Relaxed structures: Cd4S2SeTe

A uniaxial stress strained Cd4S2SeTe along [010]. Positive strain is tensile. Indices refer to the conventional cell of the ordered crystal (Cm). The atoms and the rest of the lattice relaxed, so that the only stress is the imposed one.

Cd4S2SeTe (Cm), -1.5% uniaxial strain along [010], relaxed in PBEsol (VASP):
{"group": "Cm", "cell": {"a": 15.893, "b": 4.23, "c": 7.459, "beta": 117.85}, "sites": [["Cd", "2a", 0.0075, 0.5, 0.8437], ["Cd", "2a", 0.2345, 0.5, 0.3801], ["Cd", "2a", 0.2564, 0, 0.9436], ["Cd", "2a", 0.4983, 0.5, 0.3292], ["S", "2a", 0.0543, 0.5, 0.22], ["S", "2a", 0.3151, 0.5, 0.1551], ["Se", "2a", 0.0689, 0, 0.7316], ["Te", "2a", 0.311, 0, 0.6427]]}

Cd4S2SeTe (Cm), +1.5% uniaxial strain along [010], relaxed in PBEsol (VASP):
{"group": "Cm", "cell": {"a": 15.739, "b": 4.359, "c": 7.349, "beta": 117.56}, "sites": [["Cd", "2a", 0.0015, 0, 0.6689], ["Cd", "2a", 0.2423, 0.5, 0.0565], ["Cd", "2a", 0.2653, 0, 0.6201], ["Cd", "2a", 0.4912, 0, 0.1534], ["S", "2a", 0.1859, 0, 0.8535], ["S", "2a", 0.4467, 0, 0.7736], ["Se", "2a", 0.4316, 0.5, 0.2616], ["Te", "2a", 0.1896, 0.5, 0.3664]]}

Cd4S2SeTe (Cm), +3% uniaxial strain along [010], relaxed in PBEsol (VASP):
{"group": "Cm", "cell": {"a": 15.656, "b": 4.423, "c": 7.292, "beta": 117.4}, "sites": [["Cd", "2a", 0.0094, 0.5, 0.8485], ["Cd", "2a", 0.235, 0.5, 0.3794], ["Cd", "2a", 0.2582, 0, 0.943], ["Cd", "2a", 0.4986, 0.5, 0.3325], ["S", "2a", 0.0529, 0.5, 0.2301], ["S", "2a", 0.3137, 0.5, 0.1417], ["Se", "2a", 0.068, 0, 0.7422], ["Te", "2a", 0.3102, 0, 0.6286]]}

Cd4S2SeTe (Cm), +3% uniaxial strain along [010], other dimensions held, relaxed in PBEsol (VASP):
{"group": "Cm", "cell": {"a": 15.817, "b": 4.423, "c": 7.405, "beta": 117.71}, "sites": [["Cd", "2a", 0.009, 0.5, 0.8477], ["Cd", "2a", 0.2363, 0.5, 0.3813], ["Cd", "2a", 0.257, 0, 0.9427], ["Cd", "2a", 0.4989, 0.5, 0.3306], ["S", "2a", 0.054, 0.5, 0.2276], ["S", "2a", 0.3137, 0.5, 0.1444], ["Se", "2a", 0.0672, 0, 0.7386], ["Te", "2a", 0.3099, 0, 0.633]]}
